Relaxed structures: TiNiSi

Films of TiNiSi with (110) faces were cut to different thicknesses. Each has the bulk's composition, and bare surfaces. Indices refer to the conventional cell of the ordered crystal (F-43m). The in-plane lattice was held at the bulk's, and all atoms relaxed.

The (110) surface of TiNiSi (F-43m), 3.9 Å film, relaxed in PBE (VASP):
6
Lattice="5.5748 0 0 0 3.942 0 0 0 14.971" pbc="T T F"
Si 1.392 0 6.541
Ni 2.736 1.971 6.503
Ti 4.235 0 6.641
Ti 1.447 1.971 8.33
Si 4.179 1.971 8.43
Ni 5.523 0 8.468

The (110) surface of TiNiSi (F-43m), 5.9 Å film, relaxed in PBE (VASP):
9
Lattice="5.5748 0 0 0 3.942 0 0 0 16.9419" pbc="T T F"
Ti 4.209 0 6.504
Si 1.495 0 6.579
Ni 2.772 1.971 6.584
Ni 5.476 0 8.471
Ti 1.317 1.971 8.471
Si 4.128 1.971 8.471
Si 1.495 0 10.363
Ti 4.209 0 10.438
Ni 2.772 1.971 10.358

The (110) surface of TiNiSi (F-43m), 7.9 Å film, relaxed in PBE (VASP):
12
Lattice="5.5748 0 0 0 3.942 0 0 0 18.9129" pbc="T T F"
Ti 4.23 0 6.508
Si 1.509 0 6.597
Ni 2.778 1.971 6.582
Si 4.141 1.971 8.442
Ni 5.516 0 8.469
Ti 1.337 1.971 8.485
Ti 4.125 0 10.428
Ni 2.728 1.971 10.443
Si 1.354 0 10.471
Ni 5.566 0 12.331
Si 4.297 1.971 12.316
Ti 1.443 1.971 12.405

The (110) surface of TiNiSi (F-43m), 9.9 Å film, relaxed in PBE (VASP):
15
Lattice="5.5748 0 0 0 3.942 0 0 0 20.8839" pbc="T T F"
Ti 4.24 0 6.507
Si 1.513 0 6.589
Ni 2.788 1.971 6.58
Si 4.15 1.971 8.448
Ni 5.516 0 8.468
Ti 1.352 1.971 8.48
Si 1.361 0 10.442
Ti 4.138 0 10.442
Ni 2.77 1.971 10.442
Ni 5.516 0 12.416
Ti 1.352 1.971 12.404
Si 4.15 1.971 12.435
Si 1.513 0 14.295
Ni 2.788 1.971 14.304
Ti 4.24 0 14.377
